Monoclinic Re2AlGaSi2 from first principles

Re2AlGaSi2 was derived from ReGaSi (P4/nmm) by making a 2 + 2 superlattice of Ga and Al (100) planes.

The geometry is from r2SCAN (VASP, 450 eV cutoff) under symmetry constraints. Values from the hybrid HSE06 (VASP), PBEsol (GPAW) and the machine-learned potential PET-OMAD-S follow a separate relaxation.

Computing times, on virtual CPUs of a shared Intel Xeon server
Method | k-points | One run
r2SCAN (VASP) | 8×4×3 | not given
r2SCAN (GPAW) | 8×4×3 | 11 min on 8 CPUs
PBEsol (GPAW) | 8×4×3 | 3 min on 2 CPUs
SCAN (GPAW) | 8×4×3 | 4.2 min on 6 CPUs
r2SCAN-L (VASP) | 8×4×3 | not given
HSE06 (VASP) | 5×3×2 | not given
revPBE0 (VASP) | 5×2×2 | not given
PET-OMAD-S | n/a | under 1 s on 1 CPU
One run is the wall time to compute the 12-atom cell from scratch, at fixed geometry with those k-points, plus any analysis of its bands, orbitals and charges, which differs between methods. Semilocal runs correct the energies, forces and stresses of HSE06 (VASP) for a coarse k-mesh, and a single run's time leaves them out.

Spin-orbit coupling is left out of the properties listed below, though the crystal holds Re. The HSE06 k-mesh is coarse, which can put its gap about 0.05 eV off.

Monoclinic, P21/m (No. 11), with a = 6.364 Å, b = 3.182 Å, c = 8.030 Å, β = 90.1°
Si 2e (0.625, 3/4, 0.085), 2e (0.126, 3/4, 0.085)
Al 2e (0.375, 1/4, 0.589)
Ga 2e (0.128, 3/4, 0.415)
Re 2e (0.376, 1/4, 0.231), 2e (0.875, 1/4, 0.231)

Band gap (eV): r2SCAN gives 0.49, HSE06 gives 0.95, PBEsol gives 0.24
Formation energy (eV/atom): r2SCAN gives −0.434, HSE06 gives −0.538, PBEsol gives −0.439, PET-OMAD-S gives −0.440
Volume per atom (Å³): r2SCAN gives 13.55, HSE06 gives 13.42, PBEsol gives 13.56, PET-OMAD-S gives 13.49
Bulk modulus (GPa): PET-OMAD-S gives 202

In r2SCAN the gap is indirect; the valence edge is mainly Re d; the conduction edge is mainly Re d. revPBE0 typically makes a semiconductor's gap 0.6 eV too wide. The hybrid revPBE0 in the program VASP disagrees on the band gap, giving 1.63 eV. BLYP in the program VASP disagrees on the formation energy, giving −0.173 eV/atom.

At 0 K, PET-OMAD-S finds no imaginary vibration in a supercell of 24 atoms.